Crystal record: BaNa2La (P4/mmm)

This crystal was derived from BaCa2La (P4/mmm) by replacing Ca by Na.

The geometry is from PBEsol (our DFT code, 420 eV cutoff) under symmetry constraints. Values from the machine-learned potential PET-OMAD-S follow a separate relaxation.

Computing times, on virtual CPUs of a shared AMD EPYC server
Method | k-points | One run
PBEsol (our DFT code) | 9×9×4 | 14 s on 1 CPU
r2SCAN (our DFT code) | 9×9×4 | 20 s on 1 CPU
MS1 (VASP) | 9×9×4 | not given
HSE06 (our DFT code) | 7×7×3 | 29 s on 2 CPUs
PET-OMAD-S | n/a | under 1 s on 1 CPU
One run is the wall time to compute the 4-atom cell from scratch, at fixed geometry with those k-points, plus any analysis of its bands, orbitals and charges, which differs between methods.

The cell's proportions changed by 53% as it relaxed. The plasma energy is the unscreened one, from the bands' slopes on the Fermi surface, which was sampled on a fine grid of its own, and not on the k-mesh. It is not the plasmon's energy, which is shifted by transitions between bands. Among metals that have been measured, Drude fits to optical data mostly come within 10% of such values for simple and noble metals. They are up to about 40% lower for transition metals and their compounds, and lower still for strongly correlated ones. The mean over directions is a root mean square, and can be far from the value in any one direction: here the values in the basal plane and along c differ by a factor of up to 1.7. The product ρλ of resistivity and mean free path follows from the Fermi surface alone, which was sampled on a fine grid of its own, and not on the k-mesh. It assumes one mean free path λ for all electrons, and gives neither ρ nor λ by itself. The smaller it is, the less resistivity a thin film's or wire's surfaces add. As a guide to real films it is rough: among metals that have been measured, fits to resistivity against thickness match it for some, and are larger for most, at times tenfold. The mean over directions is a harmonic one, and can be far from the value in any one direction: here the values in the basal plane and along c differ by a factor of up to 2.5.

The crystal is tetragonal (P4/mmm). Its primitive cell in extended XYZ format, in Å:
4
Lattice="3.6187 0 0 0 3.6187 0 0 0 12.1718" pbc="T T T"
Na 1.809 1.809 3.19
Na 1.809 1.809 8.981
Ba 0 0 0
La 0 0 6.086

At 0 K, PBEsol finds an imaginary vibration in a supercell of 128 atoms, which may only come from too few k-points, though local-orbital BLYP in the program SIESTA finds no imaginary vibration at the zone centre. In PBEsol it is unstable against its elements.

Method | Formation energy (eV/atom) | Volume per atom (Å³) | Drude plasma energy (mean over directions), in eV | Resistivity times mean free path, ρλ (mean over directions), in 10⁻¹⁶ Ω m²
PBEsol | 0.223 | 39.85 | 3.08 | 17.9
PET-OMAD-S | 0.162 | 39.56 | n/a | n/a

It has no band gap in PBEsol, and the states at the Fermi level are mainly La d and Ba d. It has none in HSE06 either. MS1 in the program VASP disagrees on the volume per atom, giving 43.36 Å³. Local-orbital BLYP in the program SIESTA disagrees on the volume per atom, giving 42.96 Å³.